Relaxed structures: Zn2VAsO7

The V and As atoms of Zn2VAsO7 were arranged in different patterns on the sites that they share. All patterns used one cell of 22 atoms with 4 of these sites, and the atoms and the lattice relaxed.

Zn2VAsO7 (Cm), relaxed in PBE+U (SIESTA):
{"group": "Cm", "cell": {"a": 6.553, "b": 8.68, "c": 4.947, "beta": 103.03}, "sites": [["As", "2a", 0.2308, 0, 0.8984], ["O", "2a", 0.0165, 0, 0.0512], ["O", "2a", 0.1028, 0.5, 0.7574], ["O", "2a", 0.4317, 0, 0.2036], ["O", "4b", 0.2309, 0.1669, 0.7075], ["O", "4b", 0.2605, 0.3308, 0.2884], ["V", "2a", 0.2514, 0.5, 0.1005], ["Zn", "4b", 0.492, 0.1902, 0.4985]]}

Zn2VAsO7 (C2/m), C2/m order with 100% unlike pairs, relaxed in PBE+U (SIESTA):
{"group": "C2/m", "cell": {"a": 10.795, "b": 8.835, "c": 6.343, "beta": 114.79}, "sites": [["As", "4i", 0.1942, 0.5, 0.4244], ["O", "4i", 0.1369, 0, 0.5569], ["O", "4i", 0.1413, 0.5, 0.0671], ["O", "4i", 0.2407, 0.5, 0.7378], ["O", "8j", 0.102, 0.1636, 0.8741], ["O", "8j", 0.1044, 0.3288, 0.3642], ["V", "4i", 0.1968, 0, 0.9611], ["Zn", "4g", 0, 0.309, 0], ["Zn", "4h", 0, 0.1945, 0.5]]}

Zn2VAsO7 (C2/m), C2/m order with 0% unlike pairs, unstable to distortion according to a learned potential, relaxed in PBEsol (VASP):
{"group": "C2/m", "cell": {"a": 10.437, "b": 8.55, "c": 6.452, "beta": 113.87}, "sites": [["As", "4i", 0.0523, 0.5, 0.7919], ["O", "2a", 0, 0, 0], ["O", "2d", 0, 0.5, 0.5], ["O", "4i", 0.1099, 0.5, 0.1972], ["O", "4i", 0.1145, 0, 0.6901], ["O", "8j", 0.1453, 0.1671, 0.3728], ["O", "8j", 0.1462, 0.3317, 0.8803], ["V", "4i", 0.0492, 0, 0.2925], ["Zn", "8j", 0.2499, 0.3101, 0.2512]]}

Zn2VAsO7 (C2/m), C2/m order with 0% unlike pairs, unstable to distortion according to a learned potential, relaxed in PBE+U (SIESTA):
{"group": "C2/m", "cell": {"a": 10.625, "b": 8.733, "c": 6.505, "beta": 114.62}, "sites": [["As", "4i", 0.0532, 0.5, 0.7965], ["O", "2a", 0, 0, 0], ["O", "2d", 0, 0.5, 0.5], ["O", "4i", 0.111, 0.5, 0.1977], ["O", "4i", 0.1143, 0, 0.6906], ["O", "8j", 0.145, 0.1667, 0.3765], ["O", "8j", 0.1463, 0.3308, 0.8838], ["V", "4i", 0.0498, 0, 0.2962], ["Zn", "8j", 0.2494, 0.3083, 0.252]]}
